Relaxed structures: CdHg3S3Se

In CdHg3S3Se, every Hg atom was replaced by Mg, Zn or Pb. Each began in the structure of CdHg3S3Se, and the atoms and the lattice relaxed within its symmetry.

CdHg3S3Se (R3m), relaxed in SOGGA (VASP):
{"group": "R3m", "cell": {"a": 4.182, "c": 40.973}, "sites": [["Cd", "3a", 0, 0, 0.2511], ["Hg", "3a", 0, 0, 0.503], ["Hg", "3a", 0, 0, 0.747], ["Hg", "3a", 0, 0, 0.9988], ["S", "3a", 0, 0, 0.1894], ["S", "3a", 0, 0, 0.6855], ["S", "3a", 0, 0, 0.9367], ["Se", "3a", 0, 0, 0.4385]]}

CdHg3S3Se (R3m), relaxed in r2SCAN+rVV10 (our DFT code):
{"group": "R3m", "cell": {"a": 4.204, "c": 41.2}, "sites": [["Cd", "3a", 0, 0, 0.2511], ["Hg", "3a", 0, 0, 0.5029], ["Hg", "3a", 0, 0, 0.7471], ["Hg", "3a", 0, 0, 0.9988], ["S", "3a", 0, 0, 0.1895], ["S", "3a", 0, 0, 0.6855], ["S", "3a", 0, 0, 0.9366], ["Se", "3a", 0, 0, 0.4385]]}

CdHg3S3Se (R3m), relaxed in HSE06 (our DFT code):
{"group": "R3m", "cell": {"a": 4.226, "c": 41.396}, "sites": [["Cd", "3a", 0, 0, 0.2511], ["Hg", "3a", 0, 0, 0.5026], ["Hg", "3a", 0, 0, 0.7474], ["Hg", "3a", 0, 0, 0.9989], ["S", "3a", 0, 0, 0.1893], ["S", "3a", 0, 0, 0.6856], ["S", "3a", 0, 0, 0.9369], ["Se", "3a", 0, 0, 0.4382]]}

CdMg3S3Se (R3m), relaxed in r2SCAN (our DFT code):
{"group": "R3m", "cell": {"a": 4.092, "c": 40.093}, "sites": [["Cd", "3a", 0, 0, 0.7497], ["Mg", "3a", 0, 0, 0.2526], ["Mg", "3a", 0, 0, 0.4984], ["Mg", "3a", 0, 0, 0.9993], ["S", "3a", 0, 0, 0.0603], ["S", "3a", 0, 0, 0.3137], ["S", "3a", 0, 0, 0.8132], ["Se", "3a", 0, 0, 0.5626]]}

CdMg3S3Se (R3m), relaxed in PBEsol (our DFT code):
{"group": "R3m", "cell": {"a": 4.078, "c": 39.908}, "sites": [["Cd", "3a", 0, 0, 0.7496], ["Mg", "3a", 0, 0, 0.2527], ["Mg", "3a", 0, 0, 0.498], ["Mg", "3a", 0, 0, 0.9996], ["S", "3a", 0, 0, 0.0608], ["S", "3a", 0, 0, 0.314], ["S", "3a", 0, 0, 0.8128], ["Se", "3a", 0, 0, 0.5624]]}

CdMg3S3Se (R3m), relaxed in SOGGA (VASP):
{"group": "R3m", "cell": {"a": 4.069, "c": 39.817}, "sites": [["Cd", "3a", 0, 0, 0.7496], ["Mg", "3a", 0, 0, 0.2528], ["Mg", "3a", 0, 0, 0.498], ["Mg", "3a", 0, 0, 0.9996], ["S", "3a", 0, 0, 0.0608], ["S", "3a", 0, 0, 0.3141], ["S", "3a", 0, 0, 0.8128], ["Se", "3a", 0, 0, 0.5624]]}

CdMg3S3Se (R3m), relaxed in r2SCAN+rVV10 (our DFT code):
{"group": "R3m", "cell": {"a": 4.078, "c": 39.964}, "sites": [["Cd", "3a", 0, 0, 0.7497], ["Mg", "3a", 0, 0, 0.2526], ["Mg", "3a", 0, 0, 0.4984], ["Mg", "3a", 0, 0, 0.9994], ["S", "3a", 0, 0, 0.0603], ["S", "3a", 0, 0, 0.3138], ["S", "3a", 0, 0, 0.8132], ["Se", "3a", 0, 0, 0.5626]]}

CdMg3S3Se (R3m), relaxed in HSE06 (our DFT code):
{"group": "R3m", "cell": {"a": 4.095, "c": 40.118}, "sites": [["Cd", "3a", 0, 0, 0.2504], ["Mg", "3a", 0, 0, 0.0006], ["Mg", "3a", 0, 0, 0.5016], ["Mg", "3a", 0, 0, 0.7473], ["S", "3a", 0, 0, 0.1869], ["S", "3a", 0, 0, 0.6862], ["S", "3a", 0, 0, 0.9397], ["Se", "3a", 0, 0, 0.4373]]}

CdZn3S3Se (R3m), relaxed in r2SCAN (our DFT code):
{"group": "R3m", "cell": {"a": 3.935, "c": 38.895}, "sites": [["Cd", "3a", 0, 0, 0.2496], ["S", "3a", 0, 0, 0.1845], ["S", "3a", 0, 0, 0.6875], ["S", "3a", 0, 0, 0.9428], ["Se", "3a", 0, 0, 0.4364], ["Zn", "3a", 0, 0, 0.0025], ["Zn", "3a", 0, 0, 0.4993], ["Zn", "3a", 0, 0, 0.7474]]}

CdZn3S3Se (R3m), relaxed in PBEsol (our DFT code):
{"group": "R3m", "cell": {"a": 3.91, "c": 38.612}, "sites": [["Cd", "3a", 0, 0, 0.2496], ["S", "3a", 0, 0, 0.1846], ["S", "3a", 0, 0, 0.6874], ["S", "3a", 0, 0, 0.9426], ["Se", "3a", 0, 0, 0.4365], ["Zn", "3a", 0, 0, 0.0025], ["Zn", "3a", 0, 0, 0.4996], ["Zn", "3a", 0, 0, 0.7473]]}

CdZn3S3Se (R3m), relaxed in SOGGA (VASP):
{"group": "R3m", "cell": {"a": 3.898, "c": 38.518}, "sites": [["Cd", "3a", 0, 0, 0.7505], ["S", "3a", 0, 0, 0.0573], ["S", "3a", 0, 0, 0.3126], ["S", "3a", 0, 0, 0.8155], ["Se", "3a", 0, 0, 0.5635], ["Zn", "3a", 0, 0, 0.2527], ["Zn", "3a", 0, 0, 0.5004], ["Zn", "3a", 0, 0, 0.9974]]}

CdZn3S3Se (R3m), relaxed in r2SCAN+rVV10 (our DFT code):
{"group": "R3m", "cell": {"a": 3.917, "c": 38.751}, "sites": [["Cd", "3a", 0, 0, 0.7505], ["S", "3a", 0, 0, 0.0572], ["S", "3a", 0, 0, 0.3125], ["S", "3a", 0, 0, 0.8156], ["Se", "3a", 0, 0, 0.5636], ["Zn", "3a", 0, 0, 0.2527], ["Zn", "3a", 0, 0, 0.5007], ["Zn", "3a", 0, 0, 0.9974]]}

CdZn3S3Se (R3m), relaxed in HSE06 (our DFT code):
{"group": "R3m", "cell": {"a": 3.959, "c": 39.041}, "sites": [["Cd", "3a", 0, 0, 0.7501], ["S", "3a", 0, 0, 0.0577], ["S", "3a", 0, 0, 0.3126], ["S", "3a", 0, 0, 0.8152], ["Se", "3a", 0, 0, 0.5636], ["Zn", "3a", 0, 0, 0.2526], ["Zn", "3a", 0, 0, 0.5005], ["Zn", "3a", 0, 0, 0.9977]]}

CdPb3S3Se (R3m), unstable to distortion according to a learned potential, relaxed in r2SCAN (our DFT code):
{"group": "R3m", "cell": {"a": 4.182, "c": 52.21}, "sites": [["Cd", "3a", 0, 0, 0.2497], ["Pb", "3a", 0, 0, 0.5061], ["Pb", "3a", 0, 0, 0.7467], ["Pb", "3a", 0, 0, 0.9922], ["S", "3a", 0, 0, 0.1982], ["S", "3a", 0, 0, 0.6849], ["S", "3a", 0, 0, 0.9297], ["Se", "3a", 0, 0, 0.4426]]}

CdPb3S3Se (R3m), unstable to distortion according to a learned potential, relaxed in PBEsol (our DFT code):
{"group": "R3m", "cell": {"a": 4.165, "c": 50.848}, "sites": [["Cd", "3a", 0, 0, 0.2497], ["Pb", "3a", 0, 0, 0.5055], ["Pb", "3a", 0, 0, 0.7461], ["Pb", "3a", 0, 0, 0.9921], ["S", "3a", 0, 0, 0.1981], ["S", "3a", 0, 0, 0.6854], ["S", "3a", 0, 0, 0.9303], ["Se", "3a", 0, 0, 0.4429]]}

CdPb3S3Se (R3m), unstable to distortion according to a learned potential, relaxed in SOGGA (VASP):
{"group": "R3m", "cell": {"a": 4.14, "c": 50.835}, "sites": [["Cd", "3a", 0, 0, 0.7504], ["Pb", "3a", 0, 0, 0.0079], ["Pb", "3a", 0, 0, 0.254], ["Pb", "3a", 0, 0, 0.4947], ["S", "3a", 0, 0, 0.0695], ["S", "3a", 0, 0, 0.3144], ["S", "3a", 0, 0, 0.802], ["Se", "3a", 0, 0, 0.557]]}

CdPb3S3Se (R3m), unstable to distortion according to a learned potential, relaxed in r2SCAN+rVV10 (our DFT code):
{"group": "R3m", "cell": {"a": 4.145, "c": 51.838}, "sites": [["Cd", "3a", 0, 0, 0.2495], ["Pb", "3a", 0, 0, 0.5056], ["Pb", "3a", 0, 0, 0.7463], ["Pb", "3a", 0, 0, 0.992], ["S", "3a", 0, 0, 0.1983], ["S", "3a", 0, 0, 0.6853], ["S", "3a", 0, 0, 0.9302], ["Se", "3a", 0, 0, 0.4428]]}

CdPb3S3Se (R3m), unstable to distortion according to a learned potential, relaxed in HSE06 (our DFT code):
{"group": "R3m", "cell": {"a": 4.204, "c": 52.19}, "sites": [["Cd", "3a", 0, 0, 0.2498], ["Pb", "3a", 0, 0, 0.5063], ["Pb", "3a", 0, 0, 0.7469], ["Pb", "3a", 0, 0, 0.9925], ["S", "3a", 0, 0, 0.1978], ["S", "3a", 0, 0, 0.6847], ["S", "3a", 0, 0, 0.9295], ["Se", "3a", 0, 0, 0.4424]]}

CdPb3S3Se (R3m), held on the lattice of CdHg3S3Se, relaxed in r2SCAN (our DFT code):
{"group": "R3m", "cell": {"a": 4.228, "c": 41.429}, "sites": [["Cd", "3a", 0, 0, 0.2615], ["Pb", "3a", 0, 0, 0.5098], ["Pb", "3a", 0, 0, 0.7448], ["Pb", "3a", 0, 0, 0.9886], ["S", "3a", 0, 0, 0.2007], ["S", "3a", 0, 0, 0.6799], ["S", "3a", 0, 0, 0.9214], ["Se", "3a", 0, 0, 0.4433]]}

CdPb3S3Se (R3m), held on the lattice of CdHg3S3Se, relaxed in PBEsol (our DFT code):
{"group": "R3m", "cell": {"a": 4.191, "c": 41.075}, "sites": [["Cd", "3a", 0, 0, 0.7356], ["Pb", "3a", 0, 0, 0.0134], ["Pb", "3a", 0, 0, 0.2555], ["Pb", "3a", 0, 0, 0.4895], ["S", "3a", 0, 0, 0.0822], ["S", "3a", 0, 0, 0.32], ["S", "3a", 0, 0, 0.7979], ["Se", "3a", 0, 0, 0.556]]}

CdPb3S3Se (R3m), held on the lattice of CdHg3S3Se, relaxed in SOGGA (VASP):
{"group": "R3m", "cell": {"a": 4.181, "c": 40.971}, "sites": [["Cd", "3a", 0, 0, 0.2653], ["Pb", "3a", 0, 0, 0.5108], ["Pb", "3a", 0, 0, 0.7444], ["Pb", "3a", 0, 0, 0.9861], ["S", "3a", 0, 0, 0.2023], ["S", "3a", 0, 0, 0.68], ["S", "3a", 0, 0, 0.9168], ["Se", "3a", 0, 0, 0.4443]]}

CdPb3S3Se (R3m), held on the lattice of CdHg3S3Se, relaxed in r2SCAN+rVV10 (our DFT code):
{"group": "R3m", "cell": {"a": 4.204, "c": 41.199}, "sites": [["Cd", "3a", 0, 0, 0.7369], ["Pb", "3a", 0, 0, 0.0124], ["Pb", "3a", 0, 0, 0.2554], ["Pb", "3a", 0, 0, 0.4898], ["S", "3a", 0, 0, 0.0804], ["S", "3a", 0, 0, 0.3202], ["S", "3a", 0, 0, 0.7987], ["Se", "3a", 0, 0, 0.5563]]}

CdPb3S3Se (R3m), held on the lattice of CdHg3S3Se, relaxed in HSE06 (our DFT code):
{"group": "R3m", "cell": {"a": 4.226, "c": 41.397}, "sites": [["Cd", "3a", 0, 0, 0.2602], ["Pb", "3a", 0, 0, 0.5096], ["Pb", "3a", 0, 0, 0.7449], ["Pb", "3a", 0, 0, 0.9895], ["S", "3a", 0, 0, 0.2], ["S", "3a", 0, 0, 0.68], ["S", "3a", 0, 0, 0.9228], ["Se", "3a", 0, 0, 0.4431]]}
